Computed properties of Cu8Ti2Pt (C2/m)

This crystal was built from Cu8Al3 (C2/m) by replacing Al by Ti, then replacing 33.3% of the Ti by Pt in an ordered pattern.

How was it computed?
We optimised the atoms and lattice with plane-wave r2SCAN in VASP, keeping the symmetry. For comparison we relaxed it with PBEsol (VASP) and the machine-learned potential PET-OMat-S.

Computing times, on virtual CPUs of a shared Intel Xeon server
Method | k-points | One run
r2SCAN (VASP) | 9×9×4 | not given
r2SCAN (GPAW) | 9×9×4 | 14 min on 8 CPUs
PBEsol (VASP) | 9×9×4 | not given
PET-OMat-S | n/a | under 1 s on 1 CPU
One run is the wall time to compute the 11-atom cell from scratch, at fixed geometry with those k-points, plus any analysis of its bands, orbitals and charges, which differs between methods.

r2SCAN tends to overstate a metal's moments. The density of states is a broadened average over interpolated bands, and can be 20% or more from the value at the Fermi level itself. The spins were started parallel, and another order may lie lower.

What does the calculation predict?
Formation energy (eV/atom): r2SCAN gives −0.086, PBEsol gives −0.079, PET-OMat-S gives −0.087
Spin moment per atom (μB): r2SCAN gives 0.12, PBEsol gives 0.06
Volume per atom (Å³): r2SCAN gives 12.78, PBEsol gives 12.56, PET-OMat-S gives 13.04
Bulk modulus (GPa): PET-OMat-S gives 151
Density of states within 0.4 eV of E_F (states/eV per atom): r2SCAN gives 0.53, PBEsol gives 0.64

It has no band gap in r2SCAN, and the states at the Fermi level are mainly Ti d and Cu d. The force field EAM disagrees on the bulk modulus, giving 101 GPa.

What is known of its stability?
At 0 K, PET-OMat-S finds no imaginary vibration in a supercell of 44 atoms.

Where are the atoms?
data_Cu8Ti2Pt
_symmetry_space_group_name_H-M 'C2/m'
_symmetry_Int_Tables_number 12
_cell_length_a 8.252
_cell_length_b 3.667
_cell_length_c 9.657
_cell_angle_alpha 90
_cell_angle_beta 105.81
_cell_angle_gamma 90
loop_
_atom_site_label
_atom_site_fract_x
_atom_site_fract_y
_atom_site_fract_z
Pt1 0 0 0
Ti1 0.0967 0 0.6412
Cu1 0.175 0 0.2696
Cu2 0.728 0 0.0906
Cu3 0.3605 0 0.5442
Cu4 0.4535 0 0.1815